LiYPdSn (F-43m)

The starting structure is a calculated one from the Open Quantum Materials Database.

Structure relaxed by r2SCAN in the program VASP. Also run on that structure: G0W0@r2SCAN (VASP).

Computing times, on virtual CPUs of a shared Intel Xeon server
Method | k-points | One run
r2SCAN (VASP) | 7×7×7 | not given
MS2 (GPAW) | 7×7×7 | 74 s on 2 CPUs
HSE06 (VASP) | 4×4×4 | not given
PBE0 (PySCF) | 4×4×4 | not given
G0W0@r2SCAN (VASP) | 5×5×5 | not given
QSGW (VASP) | 3×3×3 | not given
PBEsol+DMFT (w2dynamics) | 16×16×16 | not given
One run is the wall time to compute the 4-atom cell from scratch, at fixed geometry with those k-points, plus any analysis of its bands, orbitals and charges, which differs between methods. DMFT's k-points and times are for primitive cells, which can have fewer atoms, and one run covers its bands and all the iterations of its loop.

The G0W0@r2SCAN k-mesh misses a band edge, which was reached by a step of 0.40 eV along the r2SCAN bands. A mobility here is the drift mobility that phonons alone allow, with no impurities, defects or alloy disorder; a Hall mobility can be 0.6 to 2 times that. It is from the Boltzmann equation at the r2SCAN geometry, with bands fitted to a separate HSE06 run and spin–orbit coupling added. The phonons and couplings are PBEsol's, as the program for them takes no meta-GGA. The phonons are adjusted to match the speeds of sound and zone-centre vibrations of r2SCAN (VASP), and PBEsol's permittivity is lowered by a rule tuned to measured ones. In tests with r2SCAN the mobility was 0.7 to 1.2 times the highest measured one for the purest crystals (Si, Ge, GaAs and InP). Across 33 crystals this ratio was typically 1.3, as it was with PBEsol, and between 0.8 and 5 in four cases out of five. A change of under about 10% can be numerical.

The crystal is cubic (F-43m). Its primitive cell in POSCAR format:
LiYPdSn
1.0
0 3.3576 3.3576
3.3576 0 3.3576
3.3576 3.3576 0
Li Y Pd Sn
1 1 1 1
Direct
0 0 0
0.75 0.75 0.75
0.5 0.5 0.5
0.25 0.25 0.25

Method | Band gap (eV) | Formation energy (eV/atom) | Volume per atom (Å³) | Electron mobility at 300 K (mean over directions), in cm²/(V s)
r2SCAN | 0.41 | −0.875 | 18.93 | 79.4
G0W0@r2SCAN | 0.67 | n/a | n/a | n/a

In r2SCAN the gap is indirect; the valence edge is mainly Y d and Pd p; the conduction edge is mainly Pd d and Y d. QSGW tends to overestimate gaps. The self-consistent QSGW in the program VASP gives a band gap of 0.56 eV. PBE0 typically makes a semiconductor's gap 0.5 eV too wide. The hybrid PBE0 in the program PySCF disagrees on the band gap, giving 1.14 eV. Dynamical mean-field theory (PBEsol+DMFT in w2dynamics; U = 5.1 eV and J = 0.7 eV on Pd d) describes the paramagnet at 600 K. Such results depend on U and J, and a gap is typically 0.6 eV off. The paramagnet is an insulator, whose states are 7% Pd d just below the gap and 14% just above. It has a gap of about 0.2 eV and no large unscreened d moment.

At 0 K, r2SCAN finds no imaginary vibration at the zone centre, though the machine-learned potential SevenNet-0 finds a vibration that is very soft or unstable.